Relaxed structures: MnRhP4

One point defect at a time was put into MnRhP4: P-on-Mn antisite; H interstitial; O interstitial. The perfect cell has 24 atoms. Its lattice was held, and the atoms relaxed.

A neutral P-on-Mn antisite in MnRhP4 (P2/m), 24-atom cell, relaxed in LDA:
{"group": "C2/m", "cell": {"a": 10.045, "b": 11.062, "c": 7.605, "beta": 131.31}, "sites": [["Mn", "2b", 0, 0.5, 0], ["Mn", "4g", 0, 0.2536, 0], ["P", "2a", 0, 0, 0], ["P", "4i", 0.1009, 0.5, 0.3564], ["P", "4i", 0.111, 0, 0.3879], ["P", "8j", 0.1029, 0.2501, 0.3568], ["P", "8j", 0.2213, 0.3747, 0.1193], ["P", "8j", 0.2244, 0.1341, 0.1215], ["Rh", "4h", 0, 0.1377, 0.5], ["Rh", "4h", 0, 0.3773, 0.5]]}

A neutral H interstitial in MnRhP4 (P2/m), 24-atom cell, relaxed in LDA:
25
Lattice="-5.0226 5.5311 0.001 -5.0226 -5.5311 0.001 5.0216 0 5.7111" pbc="T T T"
H -3.596 -2.766 0.531
P -6.69 -1.377 0.655
P -1.676 -1.366 0.656
P -6.698 1.366 0.657
P -1.668 1.377 0.654
P -4.316 -0.003 2.019
P 0.707 0.003 2.019
P -4.312 2.766 2.027
P -4.357 -2.766 2.122
Rh -2.575 -4.143 2.837
Rh -2.575 -1.388 2.837
Rh -2.57 1.371 2.823
Rh -2.57 4.16 2.823
P -0.822 -2.766 3.634
P -5.847 0.006 3.634
P -0.825 -0.006 3.633
P -0.884 2.766 3.684
P -3.461 -1.404 5.014
P 1.564 -1.289 4.969
P -3.459 1.289 4.97
P 1.561 1.404 5.013
Mn -0.007 -2.766 5.708
Mn -0.057 0.001 5.684
Mn 4.965 -0.001 5.683
Mn -0.073 2.766 5.694

A neutral O interstitial in MnRhP4 (P2/m), 24-atom cell, relaxed in LDA (doubtful):
25
Lattice="-5.0226 5.5311 0.001 -5.0226 -5.5311 0.001 5.0216 0 5.7111" pbc="T T T"
Mn -5.145 -2.442 0.041
Mn -0.096 -0.087 0.034
Mn -5.059 0.118 0.024
Mn -5.057 2.823 0.007
P -1.653 1.481 0.646
P -6.72 -1.256 0.74
P -1.707 -1.347 0.681
P -6.585 1.473 0.8
P -4.337 -2.621 2.083
P 0.708 0.021 2.08
P -4.296 0.075 2.07
P -4.282 2.816 2.081
Rh -2.548 -1.344 2.845
Rh -2.5 1.397 2.832
Rh -2.597 -4.067 2.852
Rh -2.576 4.229 2.883
P -0.835 -2.648 3.646
P -5.877 0.029 3.662
P -0.768 0.033 3.665
P -0.819 2.843 3.675
P -3.397 -1.38 5.034
P -2.978 0.951 4.962
P 1.578 1.43 5.042
P 1.567 -1.289 5.052
O 0.676 -4.002 5.408
